Relaxed structures: MoRu5

The amount of Ni in MoRu5 was varied, by putting it in place of one Ru atom (site 4 of 6) in cells of 36 and 12 atoms. In each cell the atoms and the lattice relaxed.

MoRu5 (P-6m2), relaxed in r2SCAN (our DFT code):
{"group": "P-6m2", "cell": {"a": 2.719, "c": 25.949}, "sites": [["Mo", "2i", "2/3", "1/3", 0.332], ["Ru", "1e", "2/3", "1/3", 0], ["Ru", "1f", "2/3", "1/3", 0.5], ["Ru", "2h", "1/3", "2/3", 0.082], ["Ru", "2h", "1/3", "2/3", 0.2457], ["Ru", "2h", "1/3", "2/3", 0.4178], ["Ru", "2i", "2/3", "1/3", 0.1634]]}

MoRu5 (P-6m2), relaxed in BEEF-vdW (VASP):
{"group": "P-6m2", "cell": {"a": 2.745, "c": 26.19}, "sites": [["Mo", "2i", "2/3", "1/3", 0.3322], ["Ru", "1e", "2/3", "1/3", 0], ["Ru", "1f", "2/3", "1/3", 0.5], ["Ru", "2h", "1/3", "2/3", 0.0821], ["Ru", "2h", "1/3", "2/3", 0.2463], ["Ru", "2h", "1/3", "2/3", 0.4175], ["Ru", "2i", "2/3", "1/3", 0.1637]]}

MoRu5 (P-6m2), relaxed in r2SCAN+SOC (our DFT code):
{"group": "P-6m2", "cell": {"a": 2.72, "c": 25.952}, "sites": [["Mo", "2i", "2/3", "1/3", 0.332], ["Ru", "1e", "2/3", "1/3", 0], ["Ru", "1f", "2/3", "1/3", 0.5], ["Ru", "2h", "1/3", "2/3", 0.082], ["Ru", "2h", "1/3", "2/3", 0.2457], ["Ru", "2h", "1/3", "2/3", 0.4178], ["Ru", "2i", "2/3", "1/3", 0.1634]]}

Ni substituting for Ru (site 4 of 6) in MoRu5 (P-6m2), 3.33% Ni, relaxed in r2SCAN (our DFT code):
{"group": "P31m", "cell": {"a": 4.702, "c": 25.9}, "sites": [["Mo", "3c", 0, 0.3292, 0.3313], ["Mo", "3c", 0, 0.3332, 0.6676], ["Ni", "1a", 0, 0, 0.246], ["Ru", "1a", 0, 0, 0.0836], ["Ru", "1a", 0, 0, 0.4182], ["Ru", "1a", 0, 0, 0.5824], ["Ru", "1a", 0, 0, 0.7543], ["Ru", "1a", 0, 0, 0.9186], ["Ru", "2b", "1/3", "2/3", 0.0827], ["Ru", "2b", "1/3", "2/3", 0.2467], ["Ru", "2b", "1/3", "2/3", 0.4162], ["Ru", "2b", "1/3", "2/3", 0.5814], ["Ru", "2b", "1/3", "2/3", 0.754], ["Ru", "2b", "1/3", "2/3", 0.9179], ["Ru", "3c", 0, 0.3317, 0.164], ["Ru", "3c", 0, 0.3331, 0.8366], ["Ru", "3c", 0, 0.3336, 0.4994], ["Ru", "3c", 0, 0.3337, 0.0008]]}

Ni substituting for Ru (site 4 of 6) in MoRu5 (P-6m2), 3.33% Ni, relaxed in PBEsol (our DFT code):
{"group": "P31m", "cell": {"a": 4.679, "c": 25.798}, "sites": [["Mo", "3c", 0, 0.3294, 0.3313], ["Mo", "3c", 0, 0.3332, 0.6675], ["Ni", "1a", 0, 0, 0.2462], ["Ru", "1a", 0, 0, 0.0836], ["Ru", "1a", 0, 0, 0.418], ["Ru", "1a", 0, 0, 0.5824], ["Ru", "1a", 0, 0, 0.7541], ["Ru", "1a", 0, 0, 0.9185], ["Ru", "2b", "1/3", "2/3", 0.0828], ["Ru", "2b", "1/3", "2/3", 0.2468], ["Ru", "2b", "1/3", "2/3", 0.4163], ["Ru", "2b", "1/3", "2/3", 0.5815], ["Ru", "2b", "1/3", "2/3", 0.7538], ["Ru", "2b", "1/3", "2/3", 0.918], ["Ru", "3c", 0, 0.3318, 0.1642], ["Ru", "3c", 0, 0.3331, 0.8364], ["Ru", "3c", 0, 0.3334, 0.4994], ["Ru", "3c", 0, 0.3336, 0.0008]]}

Ni substituting for Ru (site 4 of 6) in MoRu5 (P-6m2), 3.33% Ni, relaxed in BEEF-vdW (VASP):
{"group": "P31m", "cell": {"a": 4.746, "c": 26.15}, "sites": [["Mo", "3c", 0, 0.3296, 0.3315], ["Mo", "3c", 0, 0.3332, 0.6675], ["Ni", "1a", 0, 0, 0.2465], ["Ru", "1a", 0, 0, 0.0836], ["Ru", "1a", 0, 0, 0.4179], ["Ru", "1a", 0, 0, 0.5826], ["Ru", "1a", 0, 0, 0.7537], ["Ru", "1a", 0, 0, 0.9184], ["Ru", "2b", "1/3", "2/3", 0.0828], ["Ru", "2b", "1/3", "2/3", 0.2472], ["Ru", "2b", "1/3", "2/3", 0.4161], ["Ru", "2b", "1/3", "2/3", 0.5817], ["Ru", "2b", "1/3", "2/3", 0.7535], ["Ru", "2b", "1/3", "2/3", 0.9178], ["Ru", "3c", 0, 0.3318, 0.1641], ["Ru", "3c", 0, 0.3331, 0.8363], ["Ru", "3c", 0, 0.3334, 0.4995], ["Ru", "3c", 0, 0.3336, 0.0007]]}

Ni substituting for Ru (site 4 of 6) in MoRu5 (P-6m2), 3.33% Ni, relaxed in r2SCAN+SOC (our DFT code):
{"group": "P31m", "cell": {"a": 4.702, "c": 25.908}, "sites": [["Mo", "3c", 0, 0.3292, 0.3312], ["Mo", "3c", 0, 0.3332, 0.6676], ["Ni", "1a", 0, 0, 0.2459], ["Ru", "1a", 0, 0, 0.0836], ["Ru", "1a", 0, 0, 0.4182], ["Ru", "1a", 0, 0, 0.5824], ["Ru", "1a", 0, 0, 0.7543], ["Ru", "1a", 0, 0, 0.9186], ["Ru", "2b", "1/3", "2/3", 0.0827], ["Ru", "2b", "1/3", "2/3", 0.2467], ["Ru", "2b", "1/3", "2/3", 0.4162], ["Ru", "2b", "1/3", "2/3", 0.5814], ["Ru", "2b", "1/3", "2/3", 0.754], ["Ru", "2b", "1/3", "2/3", 0.918], ["Ru", "3c", 0, 0.3316, 0.164], ["Ru", "3c", 0, 0.3331, 0.8366], ["Ru", "3c", 0, 0.3335, 0.4994], ["Ru", "3c", 0, 0.3337, 0.0008]]}

Ni substituting for Ru (site 4 of 6) in MoRu5 (P-6m2), 3.33% Ni, relaxed in HSE06 (our DFT code):
{"group": "P31m", "cell": {"a": 4.672, "c": 25.708}, "sites": [["Mo", "3c", 0, 0.3293, 0.3315], ["Mo", "3c", 0, 0.3332, 0.6675], ["Ni", "1a", 0, 0, 0.2461], ["Ru", "1a", 0, 0, 0.0838], ["Ru", "1a", 0, 0, 0.4187], ["Ru", "1a", 0, 0, 0.5831], ["Ru", "1a", 0, 0, 0.7547], ["Ru", "1a", 0, 0, 0.9185], ["Ru", "2b", "1/3", "2/3", 0.0825], ["Ru", "2b", "1/3", "2/3", 0.2468], ["Ru", "2b", "1/3", "2/3", 0.4159], ["Ru", "2b", "1/3", "2/3", 0.5813], ["Ru", "2b", "1/3", "2/3", 0.7542], ["Ru", "2b", "1/3", "2/3", 0.9176], ["Ru", "3c", 0, 0.3326, 0.1634], ["Ru", "3c", 0, 0.3332, 0.8367], ["Ru", "3c", 0, 0.3337, 0.4995], ["Ru", "3c", 0, 0.334, 0.0008]]}

Ni substituting for Ru (site 4 of 6) in MoRu5 (P-6m2), 10% Ni, relaxed in r2SCAN (our DFT code):
12
Lattice="2.7103 0 0 -1.3552 2.3472 0 0 0 25.721" pbc="T T T"
Ru 1.355 0.782 0.071
Ru 0 1.565 2.204
Ru 1.355 0.782 4.287
Ni 0 1.565 6.34
Mo 1.355 0.782 8.441
Ru 0 1.565 10.643
Ru 1.355 0.782 12.799
Ru 0 1.565 14.926
Mo 1.355 0.782 17.158
Ru 0 1.565 19.402
Ru 1.355 0.782 21.537
Ru 0 1.565 23.658

Ni substituting for Ru (site 4 of 6) in MoRu5 (P-6m2), 10% Ni, relaxed in PBEsol (our DFT code):
12
Lattice="2.6975 0 0 -1.3487 2.3361 0 0 0 25.617" pbc="T T T"
Ru 1.349 0.779 0.07
Ru 0 1.557 2.195
Ru 1.349 0.779 4.272
Ni 0 1.557 6.321
Mo 1.349 0.779 8.409
Ru 0 1.557 10.602
Ru 1.349 0.779 12.747
Ru 0 1.557 14.867
Mo 1.349 0.779 17.087
Ru 0 1.557 19.319
Ru 1.349 0.779 21.445
Ru 0 1.557 23.56

Ni substituting for Ru (site 4 of 6) in MoRu5 (P-6m2), 10% Ni, relaxed in BEEF-vdW (VASP):
12
Lattice="2.7364 0 0 -1.3682 2.3698 0 0 0 25.9832" pbc="T T T"
Ru 1.368 0.79 0.064
Ru 0 1.58 2.221
Ru 1.368 0.79 4.326
Ni 0 1.58 6.419
Mo 1.368 0.79 8.544
Ru 0 1.58 10.753
Ru 1.368 0.79 12.936
Ru 0 1.58 15.091
Mo 1.368 0.79 17.331
Ru 0 1.58 19.585
Ru 1.368 0.79 21.746
Ru 0 1.58 23.892

Ni substituting for Ru (site 4 of 6) in MoRu5 (P-6m2), 10% Ni, relaxed in LDA (Quantum ESPRESSO):
12
Lattice="2.6807 0 0 -1.3404 2.3216 0 0 0 25.4478" pbc="T T T"
Ru 1.34 0.774 0.073
Ru 0 1.548 2.188
Ru 1.34 0.774 4.254
Ni 0 1.548 6.278
Mo 1.34 0.774 8.342
Ru 0 1.548 10.529
Ru 1.34 0.774 12.657
Ru 0 1.548 14.764
Mo 1.34 0.774 16.974
Ru 0 1.548 19.191
Ru 1.34 0.774 21.306
Ru 0 1.548 23.407

Ni substituting for Ru (site 4 of 6) in MoRu5 (P-6m2), 10% Ni, relaxed in r2SCAN+SOC (our DFT code):
12
Lattice="2.7108 0 0 -1.3554 2.3476 0 0 0 25.7264" pbc="T T T"
Ru 1.355 0.783 0.071
Ru 0 1.565 2.205
Ru 1.355 0.783 4.288
Ni 0 1.565 6.341
Mo 1.355 0.783 8.442
Ru 0 1.565 10.646
Ru 1.355 0.783 12.802
Ru 0 1.565 14.928
Mo 1.355 0.783 17.162
Ru 0 1.565 19.406
Ru 1.355 0.783 21.542
Ru 0 1.565 23.663

Ni substituting for Ru (site 4 of 6) in MoRu5 (P-6m2), 10% Ni, relaxed in HSE06 (our DFT code):
12
Lattice="2.6937 0 0 -1.3469 2.3328 0 0 0 25.5454" pbc="T T T"
Ru 1.347 0.778 0.072
Ru 0 1.555 2.19
Ru 1.347 0.778 4.244
Ni 0 1.555 6.307
Mo 1.347 0.778 8.404
Ru 0 1.555 10.575
Ru 1.347 0.778 12.721
Ru 0 1.555 14.822
Mo 1.347 0.778 17.038
Ru 0 1.555 19.265
Ru 1.347 0.778 21.385
Ru 0 1.555 23.476
